Relaxed structures: LaMnO3

In LaMnO3, one Mn atom in 8 was replaced by Ni or Cd. All runs used one cell of 40 atoms, in which the atoms and the lattice relaxed.

LaMnO3 (Pnma), spin-polarized, relaxed in LC-ωPBE (doubtful: it relaxed to a cell whose proportions differ from the given one's by over 8%):
{"group": "Pnma", "cell": {"a": 5.821, "b": 7.597, "c": 5.524}, "sites": [["La", "4c", 0.0571, 0.25, 0.491], ["Mn", "4a", 0, 0, 0], ["O", "4c", 0.0159, 0.75, 0.0774], ["O", "8d", 0.1855, 0.5396, 0.7255]]}

Ni substituting for Mn in LaMnO3 (Pnma), 1 in 8, spin-polarized, relaxed in r2SCAN:
40
Lattice="-5.5204 -0.0059 -5.5342 5.5174 -0.0005 -5.5309 -0.0036 -7.7959 -0.0044" pbc="T T T"
O 0.044 -2.009 -10.695
O -1.222 -4.187 -9.561
O -1.266 -7.52 -9.493
La 0.131 -5.868 -8.347
La -0.14 -1.947 -8.288
O -2.815 -5.877 -7.922
O 2.703 -5.877 -7.925
O 1.236 -0.286 -7.077
O 1.211 -3.607 -7.039
O -1.517 -3.598 -6.752
O 4.004 -3.619 -6.761
O -1.552 -0.29 -6.788
O 3.95 -0.283 -6.807
O -0.071 -5.821 -5.929
La -2.927 -1.932 -5.567
La 2.633 -1.947 -5.566
La -2.639 -5.855 -5.504
La 2.92 -5.87 -5.503
Mn -0.003 -3.901 -5.535
Mn -0.002 -0.003 -5.533
O 0.065 -1.981 -5.14
O -3.956 -7.519 -4.263
O 1.546 -7.512 -4.281
O -4.011 -4.183 -4.309
O 1.51 -4.204 -4.318
O -1.242 -7.516 -3.993
O -1.218 -4.195 -4.03
O -2.709 -1.926 -3.145
O 2.809 -1.925 -3.147
La 0.134 -5.856 -2.782
Mn -2.762 -3.901 -2.769
Mn 2.757 -3.898 -2.768
Mn -2.76 -0.003 -2.767
Mn 2.759 0 -2.765
La -0.138 -1.934 -2.723
O 1.26 -0.282 -1.576
O 1.215 -3.616 -1.509
O -0.05 -5.793 -0.374
Mn -0.002 -3.898 -0.002
Ni 0 0 0

Ni substituting for Mn in LaMnO3 (Pnma), 1 in 8, spin-polarized, relaxed in PBEsol:
40
Lattice="-5.4709 -0.0086 -5.4862 5.4599 0.0039 -5.4749 -0.0086 -7.7146 -0.0032" pbc="T T T"
O 0.026 -1.99 -10.598
O -1.228 -4.147 -9.459
O -1.262 -7.442 -9.391
La 0.136 -5.809 -8.263
La -0.152 -1.925 -8.213
O -2.808 -5.804 -7.857
O 2.683 -5.797 -7.851
O 1.214 -3.589 -6.995
O 1.203 -0.27 -7.016
O -1.527 -3.583 -6.717
O 3.951 -3.578 -6.702
O -1.541 -0.276 -6.704
O 3.891 -0.278 -6.74
O -0.072 -5.795 -5.842
La -2.616 -5.799 -5.454
Mn -0.01 -3.86 -5.482
La -2.923 -1.912 -5.522
La 2.596 -1.92 -5.511
Mn -0.006 -0.002 -5.481
La 2.904 -5.808 -5.442
O 0.052 -1.924 -5.122
O 1.522 -7.443 -4.26
O -3.97 -4.141 -4.262
O -3.911 -7.441 -4.224
O 1.508 -4.136 -4.247
O -1.234 -4.13 -3.969
O -1.222 -7.45 -3.948
O -2.702 -1.922 -3.113
O 2.788 -1.915 -3.108
La 0.132 -5.794 -2.752
Mn -2.74 -3.862 -2.745
Mn 2.726 -3.855 -2.739
La -0.155 -1.91 -2.701
Mn -2.735 -0.004 -2.743
Mn 2.73 0.002 -2.737
O 1.242 -0.277 -1.573
O 1.208 -3.572 -1.505
O -0.045 -5.729 -0.366
Mn -0.004 -3.857 -0.002
Ni 0 0 0

Ni substituting for Mn in LaMnO3 (Pnma), 1 in 8, spin-polarized, relaxed in r2SCAN+rVV10:
40
Lattice="-5.4952 -0.0044 -5.5227 5.4933 -0.0029 -5.5205 -0.0008 -7.7698 -0.0052" pbc="T T T"
O 0.038 -2 -10.681
O -1.267 -7.5 -9.487
O -1.219 -4.167 -9.545
La 0.122 -5.849 -8.328
La -0.128 -1.94 -8.275
O -2.791 -5.858 -7.911
O 2.699 -5.858 -7.913
O 1.243 -0.284 -7.057
O 1.211 -3.598 -7.024
O 3.99 -3.615 -6.751
O -1.529 -0.288 -6.782
O 3.946 -0.28 -6.804
O -1.508 -3.59 -6.742
O -0.065 -5.802 -5.916
La -2.901 -1.926 -5.553
La 2.633 -1.942 -5.553
La 2.898 -5.851 -5.496
La -2.636 -5.835 -5.495
Mn -0.001 -3.889 -5.524
Mn -0.001 -0.004 -5.522
O 0.062 -1.975 -5.132
O 1.527 -7.489 -4.267
O -3.993 -4.163 -4.297
O 1.505 -4.188 -4.306
O -3.949 -7.497 -4.244
O -1.246 -7.494 -3.992
O -1.213 -4.179 -4.024
O -2.702 -1.919 -3.135
O 2.789 -1.919 -3.137
La 0.125 -5.837 -2.773
Mn -2.748 -3.887 -2.764
Mn 2.746 -3.886 -2.763
Mn -2.748 -0.002 -2.761
Mn 2.747 -0.001 -2.76
La -0.124 -1.928 -2.72
O 1.265 -0.277 -1.561
O 1.216 -3.61 -1.503
O -0.04 -5.777 -0.368
Mn 0 -3.885 -0.003
Ni 0 0 0

Cd substituting for Mn in LaMnO3 (Pnma), 1 in 8, spin-polarized, relaxed in r2SCAN:
40
Lattice="-5.5952 -0.0176 -5.5707 5.5901 -0.0039 -5.5654 -0.0091 -7.877 -0.0151" pbc="T T T"
O 0.127 -2.16 -10.631
O -1.243 -4.31 -9.627
O -1.297 -7.492 -9.405
La 0.202 -5.905 -8.365
La -0.167 -1.996 -8.28
O -2.978 -5.968 -7.948
O 2.787 -5.944 -7.929
O 1.181 -0.271 -7.185
O 1.201 -3.685 -7.085
O 3.865 -0.404 -6.868
O -1.538 -3.682 -6.788
O 4.048 -3.561 -6.79
O -1.652 -0.282 -6.767
O -0.065 -5.874 -5.929
La -2.605 -5.91 -5.555
Mn -0.007 -3.949 -5.576
La -2.969 -2.01 -5.633
La 2.591 -1.988 -5.596
Mn -0.003 -0.011 -5.568
La 2.955 -5.888 -5.518
O 0.051 -2.024 -5.223
O 1.638 -7.616 -4.384
O -4.063 -4.338 -4.361
O 1.524 -4.217 -4.363
O -3.879 -7.495 -4.284
O -1.215 -4.214 -4.066
O -1.195 -7.627 -3.966
O -2.802 -1.954 -3.223
O 2.964 -1.931 -3.203
La 0.153 -5.902 -2.871
Mn -2.802 -3.947 -2.793
Mn 2.791 -3.94 -2.79
La -0.216 -1.993 -2.786
Mn -2.798 -0.009 -2.785
Mn 2.795 -0.002 -2.783
O 1.283 -0.407 -1.746
O 1.229 -3.588 -1.525
O -0.141 -5.738 -0.52
Mn -0.005 -3.938 -0.008
Cd 0 0 0

Cd substituting for Mn in LaMnO3 (Pnma), 1 in 8, spin-polarized, relaxed in PBEsol:
40
Lattice="-5.5531 -0.0155 -5.5228 5.5417 -0.0038 -5.511 -0.0076 -7.8124 -0.0135" pbc="T T T"
O 0.132 -2.142 -10.519
O -1.244 -4.282 -9.521
O -1.287 -7.407 -9.313
La 0.22 -5.853 -8.278
La -0.171 -1.981 -8.191
O -2.978 -5.893 -7.885
O 2.784 -5.876 -7.854
O 1.152 -0.251 -7.12
O 1.207 -3.674 -7.045
O 3.82 -0.414 -6.794
O -1.546 -3.675 -6.745
O 3.99 -3.524 -6.741
O -1.633 -0.262 -6.682
O -0.056 -5.854 -5.838
La -2.96 -1.994 -5.594
La -2.569 -5.858 -5.512
La 2.941 -5.837 -5.453
Mn -0.009 -3.916 -5.524
La 2.55 -1.974 -5.535
Mn -0.006 -0.01 -5.517
O 0.037 -1.978 -5.21
O 1.614 -7.57 -4.365
O -3.839 -7.417 -4.253
O -4.009 -4.308 -4.307
O 1.527 -4.157 -4.302
O -1.226 -4.158 -4.002
O -1.171 -7.581 -3.928
O -2.803 -1.956 -3.193
O 2.959 -1.939 -3.162
La 0.152 -5.851 -2.856
Mn -2.78 -3.914 -2.768
Mn 2.767 -3.908 -2.762
La -0.239 -1.979 -2.769
Mn -2.777 -0.008 -2.761
Mn 2.771 -0.002 -2.756
O 1.268 -0.425 -1.734
O 1.225 -3.55 -1.527
O -0.151 -5.69 -0.529
Mn -0.004 -3.906 -0.007
Cd 0 0 0

Cd substituting for Mn in LaMnO3 (Pnma), 1 in 8, spin-polarized, relaxed in r2SCAN+rVV10:
40
Lattice="-5.5667 -0.0184 -5.56 5.5619 -0.0035 -5.5548 -0.0098 -7.8552 -0.0153" pbc="T T T"
O 0.12 -2.152 -10.615
O -1.239 -4.296 -9.614
O -1.291 -7.475 -9.392
La 0.191 -5.888 -8.345
La -0.155 -1.99 -8.266
O -2.96 -5.949 -7.942
O 2.785 -5.93 -7.92
O 1.182 -0.263 -7.172
O 1.203 -3.683 -7.072
O 3.851 -0.403 -6.857
O -1.529 -3.683 -6.781
O 4.031 -3.555 -6.781
O -1.637 -0.273 -6.755
O -0.057 -5.863 -5.905
Mn -0.007 -3.939 -5.565
La -2.946 -2.004 -5.62
La 2.587 -1.984 -5.581
Mn -0.002 -0.011 -5.557
La -2.601 -5.893 -5.549
La 2.931 -5.873 -5.51
O 0.042 -2.014 -5.225
O 1.622 -7.604 -4.375
O -3.866 -7.474 -4.273
O -4.045 -4.322 -4.349
O 1.515 -4.194 -4.349
O -1.218 -4.194 -4.058
O -1.197 -7.614 -3.958
O -2.8 -1.947 -3.211
O 2.945 -1.928 -3.188
La 0.141 -5.887 -2.865
Mn -2.788 -3.937 -2.788
Mn 2.776 -3.929 -2.785
La -0.205 -1.989 -2.786
Mn -2.783 -0.009 -2.78
Mn 2.781 -0.002 -2.777
O 1.276 -0.402 -1.738
O 1.225 -3.581 -1.517
O -0.134 -5.725 -0.516
Mn -0.005 -3.928 -0.008
Cd 0 0 0

Cd substituting for Mn in LaMnO3 (Pnma), 1 in 8, spin-polarized, relaxed in LC-ωPBE:
40
Lattice="-5.6096 -0.022 -5.5476 5.6092 -0.0117 -5.5469 -0.0066 -7.8612 -0.0236" pbc="T T T"
O 0.148 -2.176 -10.594
O -1.137 -4.308 -9.619
O -1.29 -7.487 -9.357
La 0.24 -5.903 -8.361
La -0.209 -1.994 -8.251
O -2.978 -6.045 -7.901
O 2.737 -6.032 -7.894
O 1.247 -0.323 -7.255
O 1.123 -3.662 -7.055
O 3.854 -0.387 -6.827
O -1.717 -0.318 -6.788
O -1.522 -3.644 -6.666
O 4.086 -3.554 -6.657
O -0.088 -5.797 -5.952
Mn -0.003 -3.947 -5.559
La -3.013 -2.005 -5.61
La 2.568 -1.984 -5.587
La -2.575 -5.911 -5.532
La 3.006 -5.89 -5.508
Mn 0 -0.017 -5.547
O 0.081 -2.098 -5.166
O -4.093 -4.341 -4.461
O 1.515 -4.251 -4.452
O 1.71 -7.577 -4.33
O -3.861 -7.507 -4.291
O -1.13 -4.233 -4.063
O -1.254 -7.572 -3.863
O -2.744 -1.863 -3.224
O 2.971 -1.85 -3.217
La 0.202 -5.901 -2.867
Mn -2.808 -3.942 -2.786
Mn 2.801 -3.936 -2.785
La -0.247 -1.992 -2.757
Mn -2.805 -0.011 -2.774
Mn 2.805 -0.006 -2.773
O 1.283 -0.408 -1.761
O 1.13 -3.587 -1.5
O -0.155 -5.718 -0.524
Mn -0.003 -3.931 -0.012
Cd 0 0 0
